Relaxed structures: UCoGa5

One point defect at a time was put into UCoGa5: U-on-Co antisite; Co interstitial. The perfect cell has 28 atoms. In each cell the atoms and the lattice relaxed.

UCoGa5 (P4/mmm), relaxed in rVV10:
{"group": "P4/mmm", "cell": {"a": 4.276, "c": 6.738}, "sites": [["Co", "1b", 0, 0, 0.5], ["Ga", "1c", 0.5, 0.5, 0], ["Ga", "4i", 0, 0.5, 0.3068], ["U", "1a", 0, 0, 0]]}

A neutral Co interstitial in UCoGa5 (P4/mmm), 28-atom cell, spin-polarized, relaxed in PBEsol:
{"group": "I4/mmm", "cell": {"a": 8.309, "c": 13.415}, "sites": [["Co", "2b", 0, 0, 0.5], ["Co", "8h", 0.2475, 0.2475, 0.5], ["Ga", "4d", 0, 0.5, 0.25], ["Ga", "4e", 0, 0, 0.2475], ["Ga", "16n", 0, 0.2521, 0.096], ["Ga", "16n", 0, 0.254, 0.4015], ["U", "8f", 0.25, 0.25, 0.25]]}

A neutral Co interstitial in UCoGa5 (P4/mmm), 28-atom cell, spin-polarized, relaxed in rVV10 (doubtful):
{"group": "I4/mmm", "cell": {"a": 8.495, "c": 13.901}, "sites": [["Co", "2b", 0, 0, 0.5], ["Co", "8h", 0.2471, 0.2471, 0.5], ["Ga", "4d", 0, 0.5, 0.25], ["Ga", "4e", 0, 0, 0.2461], ["Ga", "16n", 0, 0.2527, 0.0945], ["Ga", "16n", 0, 0.2529, 0.4026], ["U", "8f", 0.25, 0.25, 0.25]]}

A neutral Co interstitial in UCoGa5 (P4/mmm), 28-atom cell, spin-polarized, relaxed in r2SCAN (doubtful):
{"group": "I4/mmm", "cell": {"a": 8.414, "c": 13.707}, "sites": [["Co", "2b", 0, 0, 0.5], ["Co", "8h", 0.2483, 0.2483, 0.5], ["Ga", "4d", 0, 0.5, 0.25], ["Ga", "4e", 0, 0, 0.2499], ["Ga", "16n", 0, 0.251, 0.0936], ["Ga", "16n", 0, 0.258, 0.4042], ["U", "8f", 0.25, 0.25, 0.25]]}
